Computed properties of TiNbVN3 (P-6m2)

This crystal was modelled from TaNbVN3 (P3m1; itself made from NbN by substitution) by replacing Ta by Ti, then rearranging the Nb and Ti atoms into a pattern of space group P-6m2.

Method
The geometry is from PBE (Quantum ESPRESSO, 40 Ry cutoff) under symmetry constraints. Values from the machine-learned potential PET-OMat-S follow a separate relaxation.

Computing times, on virtual CPUs of a shared server
Method | k-points | One run
PBE (Quantum ESPRESSO) | 12×12×2 | 5.6 min on 8 CPUs
MS2 (VASP) | 12×12×2 | not given
PET-OMat-S | n/a | under 1 s on 1 CPU
One run is the wall time to compute the 12-atom cell from scratch, at fixed geometry with those k-points, plus any analysis of its bands, orbitals and charges, which differs between methods.

The density of states is a broadened average over interpolated bands, and can be 20% or more from the value at the Fermi level itself. The k-mesh alone can make changes of about 3% in the density of states, so its trend here is hardly resolved.

Structure
The crystal is hexagonal, P-6m2 (No. 187), with a = 2.875 Å, c = 16.446 Å. Its sites are N 2i (2/3, 1/3, 0.2546), 2i (2/3, 1/3, 0.0787), 2i (2/3, 1/3, 0.4219); V 1a (0, 0, 0), 1b (0, 0, 1/2); Nb 2g (0, 0, 0.1679); Ti 2g (0, 0, 0.3386).

Properties
Formation energy (eV/atom): PBE gives −1.214, PET-OMat-S gives −1.260
Volume per atom (Å³): PBE gives 9.81, PET-OMat-S gives 9.86
Bulk modulus (GPa): PET-OMat-S gives 300
Density of states within 0.4 eV of E_F (states/eV per atom): PBE gives 0.46

It has no band gap in PBE, and the states at the Fermi level are mainly Ti d and V d.

Stability
At 0 K, PET-OMat-S finds no imaginary vibration in a supercell of 48 atoms.